Relaxed structures: Ni3Sn

Films of Ni3Sn with (0001) faces were cut to different thicknesses. Each has the bulk's composition, and bare surfaces. The in-plane lattice was held at the bulk's, and all atoms relaxed.

The (0001) surface of Ni3Sn (P63/mmc), 4.2 Å film, relaxed in LDA (VASP):
8
Lattice="5.1856 0 0 -2.5928 4.4908 0 0 0 15.0976" pbc="T T F"
Sn 2.593 1.497 6.27
Ni 0 1.511 6.624
Ni -1.284 3.735 6.624
Ni 1.284 3.735 6.624
Ni 1.309 0.756 8.473
Ni 3.877 0.756 8.473
Ni 2.593 2.98 8.473
Sn 0 2.994 8.827

The (0001) surface of Ni3Sn (P63/mmc), 6.3 Å film, relaxed in LDA (VASP):
12
Lattice="5.1856 0 0 -2.5928 4.4908 0 0 0 17.1951" pbc="T T F"
Sn 2.593 1.497 6.367
Ni 0 1.444 6.597
Ni -1.342 3.769 6.597
Ni 1.342 3.769 6.597
Ni 1.266 0.731 8.598
Ni 3.92 0.731 8.598
Sn 0 2.994 8.598
Ni 2.593 3.029 8.598
Ni 0 1.444 10.599
Ni -1.342 3.769 10.599
Ni 1.342 3.769 10.599
Sn 2.593 1.497 10.828

The (0001) surface of Ni3Sn (P63/mmc), 8.4 Å film, relaxed in LDA (VASP):
16
Lattice="5.1856 0 0 -2.5928 4.4908 0 0 0 19.2927" pbc="T T F"
Sn 2.593 1.497 6.366
Ni 0 1.471 6.609
Ni -1.319 3.755 6.609
Ni 1.319 3.755 6.609
Ni 1.243 0.718 8.586
Ni 3.943 0.718 8.586
Ni 2.593 3.056 8.586
Sn 0 2.994 8.661
Sn 2.593 1.497 10.631
Ni 0 1.435 10.707
Ni -1.35 3.773 10.707
Ni 1.35 3.773 10.707
Ni 1.274 0.735 12.684
Ni 3.912 0.735 12.684
Ni 2.593 3.02 12.684
Sn 0 2.994 12.927
